Relaxed structures: In3Al2P3Sb2

One point defect at a time was put into In3Al2P3Sb2: P-on-Al antisite (next to 4 Sb); Sb-on-Al antisite (next to 4 P); P vacancy (next to 1 Al and 3 In). The perfect cell has 30 atoms. Its lattice was held, and the atoms relaxed.

A neutral P-on-Al antisite (next to 4 Sb) in In3Al2P3Sb2 (Cm), 30-atom cell, relaxed in r2SCAN (VASP):
30
Lattice="0 -7.3422 0 -6.3585 3.6711 0 2.1195 -1.2237 -17.3969" pbc="T T T"
In 0.007 -4.902 -16.99
In -2.11 -1.227 -16.99
In -4.232 2.443 -16.977
P -4.234 -2.451 -16.19
P 0.006 -2.45 -16.19
P -2.108 1.217 -16.193
Al -4.24 -2.448 -13.836
Al 0.001 -2.446 -13.836
Al -2.115 1.221 -13.843
P -2.12 -3.675 -13.225
P -4.236 0.002 -13.225
P -0.004 0.002 -13.22
In -2.114 -3.683 -10.654
In -4.226 0.001 -10.654
In -0.007 0.004 -10.652
P -4.25 2.454 -9.859
P 0.018 -4.888 -9.847
P -2.116 -1.243 -9.847
In -0.016 -4.888 -7.314
In -2.133 -1.213 -7.314
In -4.259 2.459 -7.328
Sb -2.145 1.238 -6.166
Sb -4.253 -2.44 -6.097
Sb -0.013 -2.439 -6.097
Al -4.239 -2.455 -3.459
Al 0.007 -2.444 -3.459
P -2.113 1.22 -3.394
Sb -2.113 -3.681 -2.42
Sb -4.228 -0.001 -2.42
Sb -0.002 0.001 -2.403

A neutral P-on-Al antisite (next to 4 Sb) in In3Al2P3Sb2 (Cm), 30-atom cell, relaxed in PBEsol (VASP):
30
Lattice="0 -7.3169 0 -6.3366 3.6585 0 2.1122 -1.2195 -17.3331" pbc="T T T"
In 0.005 -4.885 -16.912
In -2.103 -1.22 -16.912
In -4.223 2.438 -16.899
P -4.218 -2.439 -16.133
P 0.003 -2.444 -16.133
P -2.106 1.216 -16.138
Al -4.226 -2.439 -13.776
Al -0.001 -2.437 -13.776
Al -2.11 1.218 -13.786
P -2.114 -3.661 -13.184
P -4.223 0.003 -13.184
P -0.005 0.003 -13.18
In -2.102 -3.673 -10.623
In -4.207 -0.002 -10.623
In -0.004 0.002 -10.621
P 0.021 -4.875 -9.823
P -2.104 -1.239 -9.823
P -4.23 2.442 -9.836
In -0.023 -4.878 -7.305
In -2.124 -1.199 -7.305
In -4.231 2.443 -7.321
Sb -4.237 -2.434 -6.085
Sb -0.011 -2.43 -6.085
Sb -2.136 1.233 -6.107
Al -4.226 -2.446 -3.443
Al 0.006 -2.434 -3.443
P -2.108 1.217 -3.362
Sb -2.107 -3.669 -2.397
Sb -4.212 0.001 -2.397
Sb -0.008 0.005 -2.381

A neutral Sb-on-Al antisite (next to 4 P) in In3Al2P3Sb2 (Cm), 30-atom cell, relaxed in r2SCAN (VASP):
30
Lattice="0 -7.3422 0 -6.3585 3.6711 0 2.1195 -1.2237 -17.3969" pbc="T T T"
In -4.233 -4.889 -17.035
In -0.002 -4.903 -17.035
In -2.121 -1.223 -17.033
P -4.239 -2.445 -16.247
P -2.121 1.222 -16.247
P 0.003 -2.449 -16.149
Al -4.241 -2.447 -13.893
Al -2.121 1.225 -13.893
Sb 0.001 -2.448 -13.564
P -0.002 -7.009 -13.219
P -2.409 -3.836 -13.219
P -3.952 -0.166 -13.218
In 0 -7.29 -10.665
In -2.165 -3.697 -10.665
In -4.187 -0.03 -10.663
P 0.002 -4.853 -9.836
P -2.079 -1.247 -9.824
P -4.274 2.425 -9.836
In -0.003 -4.87 -7.3
In -2.103 -1.233 -7.284
In -4.262 2.438 -7.3
Sb -2.123 -6.111 -6.104
Sb -4.247 -2.449 -6.104
Sb 0.001 -2.448 -6.047
Al -2.119 -6.11 -3.446
Al -4.246 -2.452 -3.446
Al 0.01 -2.453 -3.403
Sb -2.125 -3.661 -2.475
Sb -4.218 -0.012 -2.473
Sb -0.011 0 -2.475

A neutral Sb-on-Al antisite (next to 4 P) in In3Al2P3Sb2 (Cm), 30-atom cell, relaxed in PBEsol (VASP):
30
Lattice="0 -7.3169 0 -6.3366 3.6585 0 2.1122 -1.2195 -17.3331" pbc="T T T"
In -4.224 -4.874 -16.955
In -0.003 -4.88 -16.955
In -2.108 -1.222 -16.953
P -4.224 -2.436 -16.192
P -2.114 1.218 -16.192
P 0.003 -2.441 -16.079
Al -4.227 -2.438 -13.84
Al -2.115 1.221 -13.84
Sb 0.001 -2.44 -13.493
P -0.003 -7.004 -13.177
P -2.385 -3.812 -13.177
P -3.955 -0.155 -13.176
In 0 -7.267 -10.632
In -2.156 -3.683 -10.632
In -4.174 -0.029 -10.63
P 0.002 -4.837 -9.816
P -2.072 -1.243 -9.801
P -4.259 2.416 -9.816
In -0.003 -4.852 -7.292
In -2.094 -1.23 -7.272
In -4.248 2.428 -7.292
Sb -2.115 -6.088 -6.087
Sb -4.234 -2.441 -6.087
Sb 0.003 -2.441 -6.025
Al -2.111 -6.087 -3.43
Al -4.233 -2.445 -3.43
Al 0.012 -2.446 -3.381
Sb -2.119 -3.647 -2.449
Sb -4.199 -0.015 -2.447
Sb -0.013 0 -2.449

A neutral Sb-on-Al antisite (next to 4 P) in In3Al2P3Sb2 (Cm), 30-atom cell, relaxed in SG4 (VASP):
30
Lattice="0 -7.2975 0 -6.3198 3.6488 0 2.1066 -1.2163 -17.303" pbc="T T T"
In -0.004 -4.861 -16.914
In -2.095 -1.223 -16.91
In -4.219 2.434 -16.914
P -4.213 -2.429 -16.167
P -2.11 1.215 -16.167
P 0.004 -2.435 -16.021
Al -4.216 -2.431 -13.824
Al -2.109 1.218 -13.824
Sb 0.002 -2.433 -13.442
P -0.003 -6.987 -13.167
P -2.377 -3.801 -13.167
P -3.945 -0.155 -13.165
In -0.001 -7.246 -10.624
In -2.152 -3.674 -10.624
In -4.159 -0.031 -10.622
P 0.002 -4.821 -9.81
P -2.063 -1.241 -9.791
P -4.25 2.408 -9.81
In -0.003 -4.835 -7.291
In -2.087 -1.228 -7.265
In -4.241 2.42 -7.291
Sb -2.11 -6.069 -6.074
Sb -4.225 -2.435 -6.074
Sb 0.004 -2.435 -6.003
Al -2.106 -6.068 -3.424
Al -4.224 -2.44 -3.424
Al 0.015 -2.441 -3.366
Sb -2.115 -3.636 -2.437
Sb -4.183 -0.018 -2.433
Sb -0.016 0.001 -2.437

A neutral P vacancy (next to 1 Al and 3 In) in In3Al2P3Sb2 (Cm), 30-atom cell, spin-polarized, relaxed in r2SCAN (VASP):
29
Lattice="0 -7.3422 0 -6.3585 3.6711 0 2.1195 -1.2237 -17.3969" pbc="T T T"
In 0.023 -4.665 -16.893
In 1.932 -1.358 -16.893
In -1.866 -1.37 -16.837
P -2.106 -6.119 -16.283
P -4.231 -2.459 -16.283
Al -2.129 -6.109 -13.951
Al -4.252 -2.444 -13.951
Al -0.024 -2.434 -14.033
P -2.111 -3.651 -13.294
P -4.275 0.021 -13.305
P -0.013 -0.017 -13.294
In -2.097 -3.656 -10.702
In -4.257 0.01 -10.709
In -0.002 -0.027 -10.702
P -4.223 -4.888 -9.854
P 0.002 -4.912 -9.854
P -2.131 -1.217 -9.836
In -4.238 -4.89 -7.302
In -0.004 -4.898 -7.302
In -2.13 -1.217 -7.274
Sb 0.005 -2.45 -6.056
Sb -2.124 -6.104 -6.039
Sb -4.254 -2.451 -6.039
Al 0.015 -2.456 -3.361
Al -4.246 -2.44 -3.347
Al -2.13 1.226 -3.347
Sb -2.117 -3.645 -2.393
Sb -4.221 -0.011 -2.354
Sb -0.022 -0.016 -2.393

A neutral P vacancy (next to 1 Al and 3 In) in In3Al2P3Sb2 (Cm), 30-atom cell, spin-polarized, relaxed in PBEsol (VASP):
29
Lattice="0 -7.3169 0 -6.3366 3.6585 0 2.1122 -1.2195 -17.3331" pbc="T T T"
In -0.006 -4.57 -16.733
In -1.862 -1.364 -16.748
In 1.842 -1.369 -16.733
P -2.118 -6.093 -16.258
P -4.231 -2.436 -16.258
Al 0.007 -2.443 -14.075
Al -4.223 -2.439 -13.921
Al -2.111 1.219 -13.921
P -2.086 -3.643 -13.28
P -4.243 0.011 -13.276
P 0 -0.03 -13.28
In -2.079 -3.642 -10.702
In -4.239 0.008 -10.699
In 0.003 -0.037 -10.702
P -4.2 -4.871 -9.842
P 0.007 -4.903 -9.842
P -2.12 -1.215 -9.818
In -4.22 -4.874 -7.304
In -0.002 -4.884 -7.304
In -2.119 -1.216 -7.27
Sb -2.112 -6.082 -6.002
Sb -4.238 -2.447 -6.002
Sb 0.01 -2.445 -6.017
Al -2.113 -6.086 -3.3
Al -4.235 -2.445 -3.3
Al 0.002 -2.44 -3.313
Sb -2.112 -3.628 -2.309
Sb -4.205 -0.011 -2.32
Sb -0.026 -0.015 -2.309
